Relaxed structures: ErAgOS

In ErAgOS, every Er atom was replaced by Sc, Y, La or Lu. Each began in the structure of ErAgOS, and the atoms and the lattice relaxed within its symmetry.

ScAgOS (I-4m2), held on the lattice of ErAgOS, relaxed in PBE:
{"group": "I-4m2", "cell": {"a": 5.177, "c": 10.759}, "sites": [["Ag", "2b", 0, 0, 0.5], ["Ag", "2c", 0, 0.5, 0.25], ["O", "4f", 0, 0.5, 0.5544], ["S", "4e", 0, 0, 0.2328], ["Sc", "2a", 0, 0, 0], ["Sc", "2d", 0, 0.5, 0.75]]}
